Relaxed structures: Mn2Fe4PdNi5

In Mn2Fe4PdNi5, one Mn atom in 4 was replaced by Cr, Co or Re. All runs used one cell of 24 atoms, in which the atoms and the lattice relaxed.

Mn2Fe4PdNi5 (P2/m), spin-polarized, relaxed in PBEsol:
{"group": "P2/m", "cell": {"a": 5.012, "b": 3.568, "c": 7.931, "beta": 108.33}, "sites": [["Fe", "1a", 0, 0, 0], ["Fe", "1d", 0.5, 0, 0], ["Fe", "2m", 0.1543, 0, 0.3221], ["Mn", "2m", 0.3315, 0, 0.6754], ["Ni", "1f", 0, 0.5, 0.5], ["Ni", "2n", 0.1665, 0.5, 0.8354], ["Ni", "2n", 0.3283, 0.5, 0.1588], ["Pd", "1h", 0.5, 0.5, 0.5]]}

Mn2Fe4PdNi5 (P2/m), spin-polarized, relaxed in r2SCAN (doubtful):
{"group": "P2/m", "cell": {"a": 5.331, "b": 3.441, "c": 8.34, "beta": 108.34}, "sites": [["Fe", "1a", 0, 0, 0], ["Fe", "1d", 0.5, 0, 0], ["Fe", "2m", 0.1611, 0, 0.3141], ["Mn", "2m", 0.3444, 0, 0.6693], ["Ni", "1h", 0.5, 0.5, 0.5], ["Ni", "2n", 0.171, 0.5, 0.8406], ["Ni", "2n", 0.3291, 0.5, 0.1613], ["Pd", "1f", 0, 0.5, 0.5]]}

Cr substituting for Mn in Mn2Fe4PdNi5 (P2/m), 1 in 4, spin-polarized, relaxed in PBEsol (doubtful):
24
Lattice="-5.0132 3.5805 0.0018 -5.0132 -3.5805 0.0018 2.5039 0 7.5262" pbc="T T T"
Fe -10.02 0 0.014
Fe -7.521 0 0.011
Fe -5.022 0 0.009
Ni -6.258 -1.798 1.238
Ni -3.763 -1.782 1.196
Ni -6.258 1.798 1.238
Ni -3.763 1.782 1.196
Mn -7.49 0 2.449
Fe -5.053 0 2.433
Mn -2.473 0 2.448
Fe -0.026 0 2.462
Pd -3.766 -1.787 3.777
Ni -1.251 -1.788 3.777
Pd -3.766 1.787 3.777
Ni -1.251 1.788 3.777
Fe -7.527 0 5.112
Mn -5.051 0 5.082
Fe -2.422 0 5.1
Cr -0.052 0 5.067
Ni -3.761 -1.786 6.324
Ni -1.258 -1.794 6.28
Ni -3.761 1.786 6.324
Ni -1.258 1.794 6.28
Fe -0.002 0 7.456

Cr substituting for Mn in Mn2Fe4PdNi5 (P2/m), 1 in 4, spin-polarized, relaxed in r2SCAN (doubtful):
24
Lattice="-5.241 3.5199 0.0064 -5.241 -3.5199 0.0064 2.611 0 7.806" pbc="T T T"
Fe -7.859 0 0.025
Fe -5.291 0 0.015
Ni -3.934 -1.729 1.245
Ni -3.934 1.729 1.245
Ni -6.54 -1.795 1.272
Ni -6.54 1.795 1.272
Fe -5.277 0 2.461
Fe -0.01 0 2.494
Mn -7.83 0 2.572
Mn -2.576 0 2.576
Ni -6.552 -1.745 3.923
Pd -3.942 -1.748 3.923
Ni -6.552 1.745 3.923
Pd -3.942 1.748 3.923
Cr -0.054 0 5.232
Mn -5.291 0 5.263
Fe -2.557 0 5.343
Fe -7.88 0 5.36
Ni -1.328 -1.754 6.534
Ni -1.328 1.754 6.534
Ni -3.939 -1.765 6.566
Ni -3.939 1.765 6.566
Fe -7.825 0 7.815
Fe -0.013 0 7.756

Co substituting for Mn in Mn2Fe4PdNi5 (P2/m), 1 in 4, spin-polarized, relaxed in PBEsol:
24
Lattice="-5.0296 3.5616 -0.0048 -5.0296 -3.5616 -0.0048 2.5219 0 7.5494" pbc="T T T"
Fe -10.042 0 -0.006
Fe -7.544 0 -0.004
Fe -5.053 0 0.001
Ni -6.278 -1.796 1.232
Ni -3.777 -1.77 1.194
Ni -6.278 1.796 1.232
Ni -3.777 1.77 1.194
Mn -7.509 0 2.437
Fe -5.068 0 2.431
Mn -2.48 0 2.458
Fe -0.02 0 2.467
Ni -6.275 -1.782 3.78
Pd -3.77 -1.779 3.78
Ni -6.275 1.782 3.78
Pd -3.77 1.779 3.78
Fe -7.551 0 5.12
Mn -5.057 0 5.098
Fe -2.429 0 5.12
Co -0.035 0 5.088
Ni -3.768 -1.784 6.334
Ni -1.253 -1.777 6.295
Ni -3.768 1.784 6.334
Ni -1.253 1.777 6.295
Fe 0.003 0 7.479

Co substituting for Mn in Mn2Fe4PdNi5 (P2/m), 1 in 4, spin-polarized, relaxed in r2SCAN:
24
Lattice="-5.2358 3.4939 0.0211 -5.2358 -3.4939 0.0211 2.5863 0 7.7985" pbc="T T T"
Fe -7.855 0 0.045
Fe -5.218 0 0.027
Fe -0.022 0 0.005
Ni -6.54 -1.751 1.29
Ni -3.935 -1.762 1.259
Ni -6.54 1.751 1.29
Ni -3.935 1.762 1.259
Fe -5.27 0 2.469
Mn -2.593 0 2.529
Mn -7.817 0 2.645
Fe -0.027 0 2.551
Pd -3.945 -1.717 3.937
Ni -1.312 -1.724 3.925
Pd -3.945 1.717 3.937
Ni -1.312 1.724 3.925
Mn -5.327 0 5.241
Fe -2.506 0 5.334
Co -0.051 0 5.281
Fe -7.941 0 5.387
Ni -1.341 -1.769 6.537
Ni -1.341 1.769 6.537
Ni -3.964 -1.717 6.569
Ni -3.964 1.717 6.569
Fe -0.038 0 7.7

Re substituting for Mn in Mn2Fe4PdNi5 (P2/m), 1 in 4, spin-polarized, relaxed in PBEsol:
24
Lattice="-5.0218 3.6017 0.0139 -5.0218 -3.6017 0.0139 2.49 0 7.5324" pbc="T T T"
Fe -7.535 0 0.035
Fe -5.028 0 0.025
Fe -0.003 0 0.022
Ni -3.771 -1.794 1.206
Ni -3.771 1.794 1.206
Ni -6.269 -1.803 1.257
Ni -6.269 1.803 1.257
Fe -5.065 0 2.439
Mn -2.468 0 2.448
Mn -7.509 0 2.471
Fe -0.018 0 2.456
Ni -6.282 -1.796 3.793
Pd -3.764 -1.774 3.775
Ni -6.282 1.796 3.793
Pd -3.764 1.774 3.775
Fe -7.546 0 5.13
Mn -5.076 0 5.101
Fe -2.475 0 5.119
Re -0.062 0 5.077
Ni -3.785 -1.796 6.348
Ni -1.291 -1.815 6.3
Ni -3.785 1.796 6.348
Ni -1.291 1.815 6.3
Fe -0.023 0 7.508

Re substituting for Mn in Mn2Fe4PdNi5 (P2/m), 1 in 4, spin-polarized, relaxed in r2SCAN (doubtful):
24
Lattice="-5.2353 3.5342 0.0251 -5.2353 -3.5342 0.0251 2.5798 0 7.7904" pbc="T T T"
Fe -5.196 0 0.026
Fe -0.051 0 0.025
Fe -7.851 0 0.058
Ni -3.933 -1.788 1.256
Ni -6.534 -1.744 1.296
Ni -6.534 1.744 1.296
Ni -3.933 1.788 1.256
Fe -5.264 0 2.465
Mn -2.561 0 2.52
Fe -0.013 0 2.513
Mn -7.829 0 2.643
Ni -1.317 -1.757 3.916
Pd -3.935 -1.716 3.918
Pd -3.935 1.716 3.918
Ni -1.317 1.757 3.916
Mn -5.33 0 5.244
Fe -2.565 0 5.345
Re -0.072 0 5.265
Fe -7.925 0 5.378
Ni -1.355 -1.806 6.542
Ni -1.355 1.806 6.542
Ni -3.971 -1.738 6.578
Ni -3.971 1.738 6.578
Fe -0.052 0 7.751
